Computed properties of NiRu2 (I4/mmm)

This crystal was modelled from NiCu2 (I4/mmm; itself made from Cu by substitution) by replacing Cu by Ru.

Method
We optimised the atoms and lattice with plane-wave PBEsol in VASP, keeping the symmetry. For comparison we relaxed it with the machine-learned potential MACE-MPA-0.

Computing times, on virtual CPUs of a shared server
Method | k-points | One run
PBEsol (VASP) | 16×16×16 | 94 s on 1 CPU
LAK (VASP) | 16×16×16 | 5.6 min on 2 CPUs
MACE-MPA-0 | n/a | under 1 s on 1 CPU
One run is the wall time to compute the 3-atom cell from scratch, at fixed geometry with those k-points, plus any analysis of its bands, orbitals and charges, which differs between methods.

The properties listed below are for a state with no moment on Ni. The plasma energy is the unscreened one, from the bands' slopes on the Fermi surface, which was sampled on a fine grid of its own, and not on the k-mesh. It is not the plasmon's energy, which is shifted by transitions between bands. Among metals that have been measured, Drude fits to optical data mostly come within 10% of such values for simple and noble metals. They are up to about 40% lower for transition metals and their compounds, and lower still for strongly correlated ones. The mean over directions is a root mean square. The product ρλ of resistivity and mean free path follows from the Fermi surface alone, which was sampled on a fine grid of its own, and not on the k-mesh. It assumes one mean free path λ for all electrons, and gives neither ρ nor λ by itself. The smaller it is, the less resistivity a thin film's or wire's surfaces add. As a guide to real films it is rough: among metals that have been measured, fits to resistivity against thickness match it for some, and are larger for most, at times tenfold. The mean over directions is a harmonic one, and can be far from the value in any one direction: here the values in the basal plane and along c differ by a factor of up to 1.8.

Structure
The crystal is tetragonal (I4/mmm). Its primitive cell in fractional coordinates:
a, b, c = 2.634, 2.634, 5.712 Å; α, β, γ = 103.33°, 76.67°, 90°
Ni 0 0 0
Ru 0.6666 0.3334 0.6667
Ru 0.3334 0.6666 0.3333

Properties
Property | PBEsol | MACE-MPA-0
Formation energy (eV/atom) | 0.129 | 0.135
Volume per atom (Å³) | 12.49 | 13.13
Drude plasma energy (mean over directions), in eV | 6.73 | n/a
Resistivity times mean free path, ρλ (mean over directions), in 10⁻¹⁶ Ω m² | 4.81 | n/a

It has no band gap in PBEsol, and the states at the Fermi level are mainly Ru d and Ni d.

Stability
At 0 K, PBEsol finds no imaginary vibration at the zone centre. In PBEsol it is unstable against its elements.